Relaxed structures: SiGe

In SiGe, one Si atom in 16 (site 2 of 4) was replaced by Al or Ga. All runs used one cell of 32 atoms, in which the atoms and the lattice relaxed.

Al substituting for Si (site 2 of 4) in SiGe (Cm), 1 in 16, relaxed in PBEsol (GPAW):
32
Lattice="1.9605 5.3515 6.7272 -5.9107 6.5365 0.0139 -1.9682 -7.7109 6.7104" pbc="T T T"
Ge -3.928 4.781 0.828
Si -1.955 0.6 1.191
Ge -3.905 1.128 2.521
Ge 0 1.158 2.477
Ge -3.947 3.54 2.947
Ge -5.904 4.167 4.251
Ge -1.973 4.183 4.251
Si -3.946 0.034 4.681
Al -0.005 0.043 4.682
Si -1.973 6.558 4.687
Si -5.914 0.599 5.873
Si -2.028 0.636 5.919
Si -3.886 7.158 5.934
Si -3.946 -3.601 6.291
Si -5.916 2.919 6.291
Si -2 2.948 6.316
Si -3.925 9.472 6.326
Ge -1.971 -2.93 7.498
Ge -3.961 3.616 7.53
Ge -0.001 3.572 7.521
Si -5.911 -0.557 7.934
Si -2.006 -0.564 7.947
Si -3.936 5.981 7.977
Ge -0.023 -0.034 9.224
Ge -3.958 -0.022 9.256
Ge -1.979 -4.143 9.626
Ge -3.946 2.402 9.664
Ge -0.003 2.374 9.664
Ge -5.923 3.001 10.975
Ge -1.97 3.014 10.974
Si -0.01 -1.157 11.376
Si -1.973 -0.575 12.579

Ga substituting for Si (site 2 of 4) in SiGe (Cm), 1 in 16, relaxed in PBEsol (GPAW):
32
Lattice="1.9592 5.3476 6.7215 -5.9058 6.5314 0.0139 -1.9665 -7.7048 6.7041" pbc="T T T"
Ge -3.927 4.775 0.825
Si -1.953 0.6 1.198
Ge -3.906 1.131 2.518
Ge 0 1.15 2.494
Ge -3.945 3.543 2.946
Ge -5.9 4.179 4.249
Ge -1.971 4.181 4.248
Si -3.94 0.035 4.677
Ga -0.005 0.04 4.68
Si -1.975 6.554 4.683
Si -5.908 0.601 5.87
Si -2.007 0.629 5.901
Si -3.902 7.148 5.916
Si -3.941 -3.597 6.285
Si -5.911 2.922 6.285
Si -1.994 2.941 6.307
Si -3.925 9.461 6.318
Ge -1.969 -2.929 7.494
Ge -3.955 3.609 7.521
Ge -0.001 3.571 7.514
Si -5.91 -0.558 7.931
Si -1.999 -0.562 7.936
Si -3.933 5.975 7.962
Ge -3.952 -0.022 9.245
Ge -0.019 -0.033 9.216
Ge -1.977 -4.143 9.62
Ge -3.943 2.4 9.655
Ge -0.001 2.376 9.657
Ge -5.918 3 10.965
Ge -1.968 3.012 10.964
Si -0.009 -1.155 11.366
Si -1.972 -0.574 12.573
